Crystal record: TlNiAlF6 (P312)

TlNiAlF6 was modelled from TlNiGaF6 (P312) by replacing Ga by Al.

The geometry is from r2SCAN (VASP, 520 eV cutoff) under symmetry constraints. Single-point runs followed with the hybrid HSE06 (VASP). Values from PBEsol (GPAW) follow a separate relaxation.

Computing times, on virtual CPUs of a shared Intel Xeon server
Method | k-points | One run
r2SCAN (VASP) | 5×5×4 | not given
PBEsol (GPAW) | 5×5×4 | 2.3 min on 2 CPUs
TPSS (VASP) | 5×5×4 | not given
SCAN+rVV10 (VASP) | 5×5×4 | not given
DD-RSH-CAM (VASP) | 3×3×2 | not given
HSE06 (VASP) | 3×3×3 | not given
PBEsol+DMFT (w2dynamics) | 10×10×6 | not given
One run is the wall time to compute the 9-atom cell from scratch, at fixed geometry with those k-points, plus any analysis of its bands, orbitals and charges, which differs between methods. One run of DD-RSH-CAM (VASP) leaves out the run for its permittivity. Semilocal runs correct the energies, forces and stresses of HSE06 (VASP) for a coarse k-mesh, and a single run's time leaves them out. DMFT's k-points and times are for primitive cells, which can have fewer atoms, and one run covers its bands and all the iterations of its loop.

Spin-orbit coupling is left out of the properties listed below, though the crystal holds Tl. The HSE06 k-mesh is coarse, which can put its gap about 0.05 eV off. The spins were started parallel, and another order may lie lower.

The crystal is trigonal (P312). Its primitive cell in extended XYZ format, in Å:
9
Lattice="5.1132 0 0 -2.5566 4.4281 0 0 0 6.0657" pbc="T T T"
F 1.916 0.122 4.063
F 4.049 1.598 4.063
F 1.705 2.708 4.063
F 3.408 2.708 2.003
F 3.197 0.122 2.003
F 1.064 1.598 2.003
Ni 0 2.952 3.033
Al 2.557 1.476 3.033
Tl 0 0 0

Al has 6 F at 1.82 Å; Tl has 6 F at 2.77 Å; Ni has 6 F at 2.01 Å.

Property | Method and value
Band gap (eV) | r2SCAN gives 3.39, HSE06 gives 5.78, PBEsol gives 1.58
Formation energy (eV/atom) | r2SCAN gives −2.916, PBEsol gives −2.487
Spin moment per atom (μB) | r2SCAN gives 0.22, HSE06 gives 0.22, PBEsol gives 0.22
Volume per atom (Å³) | r2SCAN gives 15.26, PBEsol gives 15.24
Bulk modulus (GPa) | r2SCAN gives 49, PBEsol gives 46
Harmonic-mean electron mass (m_e) | r2SCAN gives 5.258, HSE06 gives 4.347, PBEsol gives 4.863

In r2SCAN the valence edge is mainly Ni d; the conduction edge is mainly Ni d. The hybrid DD-RSH-CAM in the program VASP disagrees on the band gap, giving 8.69 eV. Dynamical mean-field theory (PBEsol+DMFT in w2dynamics; U = 8.9 eV and J = 0.93 eV on Ni d; a static U of 12 eV on F p) describes the paramagnet at 600 K. Such results depend on U and J, and a gap is typically 0.6 eV off. The paramagnet is an insulator, whose states are 0% Ni d just below the gap and 95% just above. It has a gap of about 5.7 eV and unscreened d moments of up to 1.9 μB.

At 0 K, PBEsol finds no imaginary vibration at the zone centre.